Relaxed structures: Pd3Bi2S2

Shear strain was applied to Pd3Bi2S2 between [0001] and [1-100]. The strain is the decrease of the right angle between them, in hundredths of a radian. Indices refer to the conventional cell of the ordered crystal (R-3m). Only the atoms relaxed in the strained cells.

Pd3Bi2S2 (R-3m), +1.2% shear strain between [0001] and [1-100], relaxed in PBEsol (VASP):
{"group": "C2/m", "cell": {"a": 9.626, "b": 6.052, "c": 5.636, "beta": 120.4}, "sites": [["Bi", "2a", 0, 0, 0], ["Bi", "2d", 0, 0.5, 0.5], ["Pd", "2c", 0, 0, 0.5], ["Pd", "4e", 0.25, 0.25, 0], ["S", "4i", 0.2194, 0.5, 0.2843]]}

Pd3Bi2S2 (R-3m), +2.4% shear strain between [0001] and [1-100], relaxed in PBEsol (VASP):
{"group": "C2/m", "cell": {"a": 9.665, "b": 6.052, "c": 5.603, "beta": 120.24}, "sites": [["Bi", "2a", 0, 0, 0], ["Bi", "2d", 0, 0.5, 0.5], ["Pd", "2c", 0, 0, 0.5], ["Pd", "4e", 0.25, 0.25, 0], ["S", "4i", 0.2206, 0.5, 0.2868]]}

Pd3Bi2S2 (R-3m), +3.6% shear strain between [0001] and [1-100], relaxed in PBEsol (VASP):
{"group": "C2/m", "cell": {"a": 9.705, "b": 6.052, "c": 5.57, "beta": 120.08}, "sites": [["Bi", "2a", 0, 0, 0], ["Bi", "2d", 0, 0.5, 0.5], ["Pd", "2c", 0, 0, 0.5], ["Pd", "4e", 0.25, 0.25, 0], ["S", "4i", 0.2218, 0.5, 0.2893]]}
